W3Ir (Pm-3n)

This crystal was built from Mo3Ir (Pm-3n) by replacing Mo by W.

Method
VASP relaxed the cell in r2SCAN, with PBE PAW potentials (W_sv, Ir), a 450 eV cutoff, Gaussian smearing of 0.1 eV. A copy was also relaxed with the machine-learned potential PET-OMAD-S.

Computing times, on virtual CPUs of a shared Intel Xeon server
Method | k-points | One run
r2SCAN (VASP) | 8×8×8 | 3.6 min on 1 CPU
TPSS (VASP) | 8×8×8 | 2.3 min on 1 CPU
HSE06 (VASP) | 6×6×6 | 7.9 min on 16 CPUs
PET-OMAD-S | n/a | under 1 s on 1 CPU
One run is the wall time to compute the 8-atom cell from scratch, at fixed geometry with those k-points, plus any analysis of its bands, orbitals and charges, which differs between methods. HSE06 (VASP) takes its exact exchange from every second k-point along each axis.

The thermal expansion is from quasi-harmonic theory to first order, for the perfect crystal. Against 74 measured crystals, r2SCAN's mean coefficient was typically 10% off, and one time in ten 30% or more. PBEsol's was no worse, at 9% and 21%. The phonons were computed in supercells, with k-meshes of their own and a smearing of 0.3 eV. The learned potential's expansion is only a rough guide: typically 10% off PBEsol's, and at times a third or more. A metal's electrons add a small part, which the learned potential leaves out. The heat capacity is that of harmonic phonons and any free electrons at the static lattice, with the work of expansion. Against 65 measured crystals, the heat capacity in r2SCAN or PBEsol was typically 1.5% off, and one time in ten 5% or more.

Properties
Property | Method and value
Formation energy (eV/atom) | r2SCAN gives −0.008
Volume per atom (Å³) | r2SCAN gives 15.61, PET-OMAD-S gives 15.35
Mean linear thermal expansion coefficient at 300 K (10⁻⁶/K) | r2SCAN gives 6.62, PET-OMAD-S gives 6.84
Heat capacity at constant pressure at 300 K (J/(K·mol of atoms)) | r2SCAN gives 25.0, PET-OMAD-S gives 24.4

It has no band gap in r2SCAN, and the states at the Fermi level are mainly W d and Ir d. It has none in HSE06 either.

Stability
At 0 K, r2SCAN finds no imaginary vibration at the zone centre.

Structure
data_W3Ir
_symmetry_space_group_name_H-M 'Pm-3n'
_symmetry_Int_Tables_number 223
_cell_length_a 4.998
_cell_length_b 4.998
_cell_length_c 4.998
_cell_angle_alpha 90
_cell_angle_beta 90
_cell_angle_gamma 90
loop_
_atom_site_label
_atom_site_fract_x
_atom_site_fract_y
_atom_site_fract_z
W1 0 0.5 0.25
Ir1 0 0 0